Relaxed structures: KCoAu3C6N6

In KCoAu3C6N6, every Co atom was replaced by Rh or Ir. Each began in the structure of KCoAu3C6N6, and the atoms and the lattice relaxed within its symmetry.

KCoAu3C6N6 (P312), spin-polarized, relaxed in r2SCAN (VASP) (doubtful: the run may have ended in a false, metastable or unconverged electronic or spin state):
{"group": "P312", "cell": {"a": 6.799, "c": 7.514}, "sites": [["Au", "3k", 0.3424, 0.1712, 0.5], ["C", "6l", 0.3404, 0.0049, 0.7163], ["Co", "1c", "1/3", "2/3", 0], ["K", "1a", 0, 0, 0], ["N", "6l", 0.1007, 0.4357, 0.8404]]}

KCoAu3C6N6 (P312), spin-polarized, relaxed in PBEsol (VASP) (doubtful: the run may have ended in a false, metastable or unconverged electronic or spin state):
{"group": "P312", "cell": {"a": 6.696, "c": 7.48}, "sites": [["Au", "3k", 0.3451, 0.1726, 0.5], ["C", "6l", 0.3418, 0.0042, 0.7162], ["Co", "1c", "1/3", "2/3", 0], ["K", "1a", 0, 0, 0], ["N", "6l", 0.103, 0.4387, 0.8422]]}

KCoAu3C6N6 (P312), spin-polarized, relaxed in vdW-DF2 (VASP) (doubtful: the run may have ended in a false, metastable or unconverged electronic or spin state):
{"group": "P312", "cell": {"a": 7.097, "c": 7.554}, "sites": [["Au", "3k", 0.34, 0.17, 0.5], ["C", "6l", 0.3387, 0.0032, 0.7179], ["Co", "1c", "1/3", "2/3", 0], ["K", "1a", 0, 0, 0], ["N", "6l", 0.1018, 0.4351, 0.839]]}

KRhAu3C6N6 (P312), spin-polarized, relaxed in PBEsol (VASP):
{"group": "P312", "cell": {"a": 6.657, "c": 7.709}, "sites": [["Au", "3k", 0.3456, 0.1728, 0.5], ["C", "6l", 0.3408, 0.0087, 0.7125], ["K", "1a", 0, 0, 0], ["N", "6l", 0.0923, 0.4258, 0.8396], ["Rh", "1c", "1/3", "2/3", 0]]}

KRhAu3C6N6 (P312), spin-polarized, relaxed in vdW-DF2 (VASP):
{"group": "P312", "cell": {"a": 7.046, "c": 7.883}, "sites": [["Au", "3k", 0.3397, 0.1699, 0.5], ["C", "6l", 0.3381, 0.0112, 0.7146], ["K", "1a", 0, 0, 0], ["N", "6l", 0.0874, 0.4197, 0.8358], ["Rh", "1c", "1/3", "2/3", 0]]}

KIrAu3C6N6 (P312), relaxed in PBEsol (VASP):
{"group": "P312", "cell": {"a": 6.892, "c": 7.392}, "sites": [["Au", "3k", 0.3568, 0.1784, 0.5], ["C", "6l", 0.3428, 0.0066, 0.714], ["Ir", "1c", "1/3", "2/3", 0], ["K", "1a", 0, 0, 0], ["N", "6l", 0.1049, 0.4389, 0.8379]]}

KIrAu3C6N6 (P312), relaxed in vdW-DF2 (VASP):
{"group": "P312", "cell": {"a": 7.135, "c": 7.607}, "sites": [["Au", "3k", 0.3444, 0.1722, 0.5], ["C", "6l", 0.3388, 0.0053, 0.7155], ["Ir", "1c", "1/3", "2/3", 0], ["K", "1a", 0, 0, 0], ["N", "6l", 0.099, 0.4285, 0.838]]}
